Relaxed structures: MgHg2ZnS4

The amount of Cd in MgHg2ZnS4 was varied, by putting it in place of one Hg atom (site 2 of 2) in cells of 72, 32 and 16 atoms. In each cell the atoms and the lattice relaxed.

MgHg2ZnS4 (P3m1), relaxed in HSE06:
{"group": "P3m1", "cell": {"a": 4.055, "c": 13.267}, "sites": [["Hg", "1a", 0, 0, 0.2429], ["Hg", "1c", "2/3", "1/3", 0.5083], ["Mg", "1a", 0, 0, 0.7571], ["S", "1a", 0, 0, 0.4348], ["S", "1a", 0, 0, 0.9422], ["S", "1c", "2/3", "1/3", 0.1709], ["S", "1c", "2/3", "1/3", 0.7003], ["Zn", "1c", "2/3", "1/3", 0.9936]]}

MgHg2ZnS4 (P3m1), relaxed in r2SCAN+rVV10:
{"group": "P3m1", "cell": {"a": 4.019, "c": 13.263}, "sites": [["Hg", "1a", 0, 0, 0.2435], ["Hg", "1c", "2/3", "1/3", 0.5096], ["Mg", "1a", 0, 0, 0.7582], ["S", "1a", 0, 0, 0.4336], ["S", "1a", 0, 0, 0.9427], ["S", "1c", "2/3", "1/3", 0.1685], ["S", "1c", "2/3", "1/3", 0.7006], ["Zn", "1c", "2/3", "1/3", 0.9934]]}

Cd substituting for Hg (site 2 of 2) in MgHg2ZnS4 (P3m1), 5.56% Cd, relaxed in HSE06:
{"group": "R3m", "cell": {"a": 12.163, "c": 39.796}, "sites": [["Cd", "3a", 0, 0, 0.6091], ["Hg", "3a", 0, 0, 0.275], ["Hg", "3a", 0, 0, 0.9417], ["Hg", "9b", 0.1109, 0.5555, 0.3634], ["Hg", "9b", 0.1111, 0.5555, 0.0301], ["Hg", "9b", 0.1111, 0.5555, 0.6967], ["Hg", "18c", 0.0001, 0.3331, 0.6083], ["Mg", "9b", 0.1107, 0.2214, 0.5255], ["Mg", "9b", 0.1111, 0.2222, 0.8587], ["Mg", "9b", 0.1111, 0.2222, 0.1921], ["S", "3a", 0, 0, 0.0541], ["S", "3a", 0, 0, 0.211], ["S", "3a", 0, 0, 0.3875], ["S", "3a", 0, 0, 0.5451], ["S", "3a", 0, 0, 0.7208], ["S", "3a", 0, 0, 0.8777], ["S", "9b", 0.1107, 0.2215, 0.6328], ["S", "9b", 0.1109, 0.5555, 0.6328], ["S", "9b", 0.111, 0.2221, 0.4637], ["S", "9b", 0.1111, 0.5555, 0.9662], ["S", "9b", 0.1111, 0.2222, 0.1303], ["S", "9b", 0.1111, 0.5556, 0.4637], ["S", "18c", 0, "1/3", 0.0542], ["S", "18c", 0, 0.3332, 0.5443], ["Zn", "3a", 0, 0, 0.1132], ["Zn", "3a", 0, 0, 0.4465], ["Zn", "3a", 0, 0, 0.7799], ["Zn", "18c", 0, 0.3333, 0.4466]]}

Cd substituting for Hg (site 2 of 2) in MgHg2ZnS4 (P3m1), 5.56% Cd, relaxed in PBEsol:
{"group": "R3m", "cell": {"a": 12.059, "c": 39.537}, "sites": [["Cd", "3a", 0, 0, 0.3908], ["Hg", "3a", 0, 0, 0.0583], ["Hg", "3a", 0, 0, 0.725], ["Hg", "9b", 0.2221, 0.4443, 0.9699], ["Hg", "9b", 0.2222, 0.4443, 0.3032], ["Hg", "9b", 0.2222, 0.4444, 0.6366], ["Hg", "18c", 0.0004, 0.3337, 0.0584], ["Mg", "9b", 0.2212, 0.1106, 0.4747], ["Mg", "9b", 0.2222, 0.1111, 0.1415], ["Mg", "9b", 0.2222, 0.1111, 0.8082], ["S", "3a", 0, 0, 0.1222], ["S", "3a", 0, 0, 0.2789], ["S", "3a", 0, 0, 0.4544], ["S", "3a", 0, 0, 0.6122], ["S", "3a", 0, 0, 0.7888], ["S", "3a", 0, 0, 0.9456], ["S", "9b", 0.2212, 0.1106, 0.3669], ["S", "9b", 0.222, 0.111, 0.5368], ["S", "9b", 0.2221, 0.4441, 0.7003], ["S", "9b", 0.2222, 0.1111, 0.8702], ["S", "9b", 0.2222, 0.1111, 0.7002], ["S", "9b", 0.2222, 0.4444, 0.8702], ["S", "18c", 0.0001, 0.3334, 0.6122], ["S", "18c", 0.0002, 0.3334, 0.1222], ["Zn", "3a", 0, 0, 0.2201], ["Zn", "3a", 0, 0, 0.5535], ["Zn", "3a", 0, 0, 0.8868], ["Zn", "18c", 0.0001, 0.3334, 0.2201]]}

Cd substituting for Hg (site 2 of 2) in MgHg2ZnS4 (P3m1), 5.56% Cd, relaxed in r2SCAN:
{"group": "R3m", "cell": {"a": 12.121, "c": 39.898}, "sites": [["Cd", "3a", 0, 0, 0.391], ["Hg", "3a", 0, 0, 0.0587], ["Hg", "3a", 0, 0, 0.7254], ["Hg", "9b", 0.2221, 0.4442, 0.97], ["Hg", "9b", 0.2222, 0.4444, 0.6367], ["Hg", "9b", 0.2222, 0.4444, 0.3033], ["Hg", "18c", 0.0003, 0.3336, 0.0588], ["Mg", "9b", 0.2211, 0.1106, 0.4748], ["Mg", "9b", 0.2222, 0.1111, 0.1416], ["Mg", "9b", 0.2222, 0.1111, 0.8082], ["S", "3a", 0, 0, 0.1225], ["S", "3a", 0, 0, 0.2785], ["S", "3a", 0, 0, 0.4547], ["S", "3a", 0, 0, 0.6118], ["S", "3a", 0, 0, 0.7892], ["S", "3a", 0, 0, 0.9452], ["S", "9b", 0.2213, 0.1106, 0.3669], ["S", "9b", 0.222, 0.111, 0.5363], ["S", "9b", 0.2221, 0.4442, 0.7003], ["S", "9b", 0.2222, 0.1111, 0.8698], ["S", "9b", 0.2222, 0.1111, 0.2031], ["S", "9b", 0.2222, 0.4444, 0.3669], ["S", "18c", 0, 0.3334, 0.2785], ["S", "18c", 0.0001, 0.3334, 0.1226], ["Zn", "3a", 0, 0, 0.2201], ["Zn", "3a", 0, 0, 0.5534], ["Zn", "3a", 0, 0, 0.8868], ["Zn", "18c", 0.0001, 0.3334, 0.22]]}

Cd substituting for Hg (site 2 of 2) in MgHg2ZnS4 (P3m1), 5.56% Cd, relaxed in r2SCAN+rVV10:
{"group": "R3m", "cell": {"a": 12.056, "c": 39.778}, "sites": [["Cd", "3a", 0, 0, 0.9424], ["Hg", "3a", 0, 0, 0.2746], ["Hg", "3a", 0, 0, 0.6079], ["Hg", "9b", 0.1107, 0.5554, 0.6966], ["Hg", "9b", 0.1111, 0.5555, 0.0299], ["Hg", "9b", 0.1111, 0.5555, 0.3632], ["Hg", "18c", 0.0001, 0.3331, 0.9411], ["Mg", "9b", 0.1105, 0.221, 0.8585], ["Mg", "9b", 0.1111, 0.2221, 0.1917], ["Mg", "9b", 0.1111, 0.2222, 0.525], ["S", "3a", 0, 0, 0.0549], ["S", "3a", 0, 0, 0.2109], ["S", "3a", 0, 0, 0.3882], ["S", "3a", 0, 0, 0.5442], ["S", "3a", 0, 0, 0.7216], ["S", "3a", 0, 0, 0.8787], ["S", "9b", 0.1107, 0.2214, 0.9665], ["S", "9b", 0.1109, 0.5554, 0.9665], ["S", "9b", 0.111, 0.222, 0.797], ["S", "9b", 0.1111, 0.2222, 0.4635], ["S", "9b", 0.1111, 0.5555, 0.2999], ["S", "9b", 0.1111, 0.2222, 0.1302], ["S", "18c", 0.0001, 0.3333, 0.8775], ["S", "18c", 0.0001, 0.3334, 0.3883], ["Zn", "3a", 0, 0, 0.1132], ["Zn", "3a", 0, 0, 0.4466], ["Zn", "3a", 0, 0, 0.7799], ["Zn", "18c", 0, 0.3333, 0.78]]}

Cd substituting for Hg (site 2 of 2) in MgHg2ZnS4 (P3m1), 12.5% Cd, relaxed in HSE06:
{"group": "P3m1", "cell": {"a": 8.106, "c": 13.263}, "sites": [["Cd", "1a", 0, 0, 0.5063], ["Hg", "1c", "2/3", "1/3", 0.2429], ["Hg", "3d", 0.0002, 0.5001, 0.5085], ["Hg", "3d", 0.1668, 0.3336, 0.2434], ["Mg", "1c", "2/3", "1/3", 0.7572], ["Mg", "3d", 0.1661, 0.3323, 0.757], ["S", "1a", 0, 0, 0.1712], ["S", "1a", 0, 0, 0.6981], ["S", "1c", "2/3", "1/3", 0.4348], ["S", "1c", "2/3", "1/3", 0.9423], ["S", "3d", 0.0001, 0.5, 0.7005], ["S", "3d", 0.0001, 0.5001, 0.1709], ["S", "3d", 0.1662, 0.3324, 0.4352], ["S", "3d", 0.1666, 0.3331, 0.9422], ["Zn", "1a", 0, 0, 0.9939], ["Zn", "3d", 0.0001, 0.5001, 0.9935]]}

Cd substituting for Hg (site 2 of 2) in MgHg2ZnS4 (P3m1), 12.5% Cd, relaxed in PBEsol:
{"group": "P3m1", "cell": {"a": 8.036, "c": 13.176}, "sites": [["Cd", "1a", 0, 0, 0.5057], ["Hg", "1c", "2/3", "1/3", 0.2424], ["Hg", "3d", 0.1668, 0.3336, 0.2435], ["Hg", "3d", 0.5001, 0.0002, 0.5087], ["Mg", "1c", "2/3", "1/3", 0.7579], ["Mg", "3d", 0.166, 0.3319, 0.7575], ["S", "1a", 0, 0, 0.1703], ["S", "1a", 0, 0, 0.6968], ["S", "1c", "2/3", "1/3", 0.4337], ["S", "1c", "2/3", "1/3", 0.9441], ["S", "3d", 0.0001, 0.5001, 0.7002], ["S", "3d", 0.0004, 0.5002, 0.1699], ["S", "3d", 0.1661, 0.3323, 0.4346], ["S", "3d", 0.1665, 0.333, 0.9438], ["Zn", "1a", 0, 0, 0.9941], ["Zn", "3d", 0.0002, 0.5001, 0.9936]]}

Cd substituting for Hg (site 2 of 2) in MgHg2ZnS4 (P3m1), 12.5% Cd, relaxed in r2SCAN:
{"group": "P3m1", "cell": {"a": 8.078, "c": 13.295}, "sites": [["Cd", "1a", 0, 0, 0.5066], ["Hg", "1c", "2/3", "1/3", 0.2427], ["Hg", "3d", 0.1669, 0.3337, 0.2437], ["Hg", "3d", 0.5001, 0.0001, 0.5098], ["Mg", "1c", "2/3", "1/3", 0.7582], ["Mg", "3d", 0.1659, 0.3318, 0.7578], ["S", "1a", 0, 0, 0.1692], ["S", "1a", 0, 0, 0.6978], ["S", "1c", "2/3", "1/3", 0.4337], ["S", "1c", "2/3", "1/3", 0.9428], ["S", "3d", 0.0001, 0.5, 0.7013], ["S", "3d", 0.0004, 0.5002, 0.1687], ["S", "3d", 0.1661, 0.3322, 0.4346], ["S", "3d", 0.1665, 0.333, 0.9425], ["Zn", "1a", 0, 0, 0.9939], ["Zn", "3d", 0.0002, 0.5001, 0.9933]]}

Cd substituting for Hg (site 2 of 2) in MgHg2ZnS4 (P3m1), 12.5% Cd, relaxed in r2SCAN+rVV10:
{"group": "P3m1", "cell": {"a": 8.035, "c": 13.255}, "sites": [["Cd", "1a", 0, 0, 0.5065], ["Hg", "1c", "2/3", "1/3", 0.2432], ["Hg", "3d", 0.1669, 0.3339, 0.244], ["Hg", "3d", 0.5001, 0.0001, 0.5101], ["Mg", "1c", "2/3", "1/3", 0.7584], ["Mg", "3d", 0.1659, 0.3317, 0.758], ["S", "1a", 0, 0, 0.1691], ["S", "1a", 0, 0, 0.6974], ["S", "1c", "2/3", "1/3", 0.4334], ["S", "1c", "2/3", "1/3", 0.9429], ["S", "3d", 0.0001, 0.5001, 0.7011], ["S", "3d", 0.0003, 0.5001, 0.1685], ["S", "3d", 0.1662, 0.3324, 0.4342], ["S", "3d", 0.1665, 0.333, 0.9426], ["Zn", "1a", 0, 0, 0.994], ["Zn", "3d", 0.0002, 0.5001, 0.9933]]}

Cd substituting for Hg (site 2 of 2) in MgHg2ZnS4 (P3m1), 25% Cd, relaxed in HSE06:
16
Lattice="4.0522 0 0 -2.0261 3.5093 0 0 0 26.5085" pbc="T T T"
S 0 2.34 2.278
Hg 2.026 1.17 3.238
S 2.026 1.17 5.783
Cd 0 2.34 6.711
S 0 2.34 9.255
Mg 2.026 1.17 10.023
S 2.026 1.17 12.479
Zn 0 2.34 13.161
S 0 2.34 15.514
Hg 2.026 1.17 16.472
S 2.026 1.17 19.017
Hg 0 2.34 19.994
S 0 2.34 22.541
Mg 2.026 1.17 23.296
S 2.026 1.17 25.753
Zn 0 2.34 26.434

Cd substituting for Hg (site 2 of 2) in MgHg2ZnS4 (P3m1), 25% Cd, relaxed in PBEsol:
16
Lattice="4.0165 0 0 -2.0082 3.4784 0 0 0 26.332" pbc="T T T"
S 0 2.319 2.255
Hg 2.008 1.159 3.22
S 2.008 1.159 5.741
Cd 0 2.319 6.664
S 0 2.319 9.18
Mg 2.008 1.159 9.96
S 2.008 1.159 12.414
Zn 0 2.319 13.071
S 0 2.319 15.394
Hg 2.008 1.159 16.36
S 2.008 1.159 18.878
Hg 0 2.319 19.862
S 0 2.319 22.386
Mg 2.008 1.159 23.152
S 2.008 1.159 25.607
Zn 0 2.319 26.263

Cd substituting for Hg (site 2 of 2) in MgHg2ZnS4 (P3m1), 25% Cd, relaxed in r2SCAN:
16
Lattice="4.0383 0 0 -2.0192 3.4973 0 0 0 26.5624" pbc="T T T"
S 0 2.332 2.261
Hg 2.019 1.166 3.252
S 2.019 1.166 5.792
Cd 0 2.332 6.733
S 0 2.332 9.273
Mg 2.019 1.166 10.05
S 2.019 1.166 12.505
Zn 0 2.332 13.181
S 0 2.332 15.514
Hg 2.019 1.166 16.505
S 2.019 1.166 19.044
Hg 0 2.332 20.051
S 0 2.332 22.598
Mg 2.019 1.166 23.358
S 2.019 1.166 25.815
Zn 0 2.332 26.49

Cd substituting for Hg (site 2 of 2) in MgHg2ZnS4 (P3m1), 25% Cd, relaxed in r2SCAN+rVV10:
16
Lattice="4.0174 0 0 -2.0087 3.4791 0 0 0 26.4819" pbc="T T T"
S 0 2.319 2.25
Hg 2.009 1.16 3.245
S 2.009 1.16 5.77
Cd 0 2.319 6.715
S 0 2.319 9.243
Mg 2.009 1.16 10.022
S 2.009 1.16 12.469
Zn 0 2.319 13.142
S 0 2.319 15.465
Hg 2.009 1.16 16.461
S 2.009 1.16 18.982
Hg 0 2.319 19.992
S 0 2.319 22.526
Mg 2.009 1.16 23.289
S 2.009 1.16 25.737
Zn 0 2.319 26.408
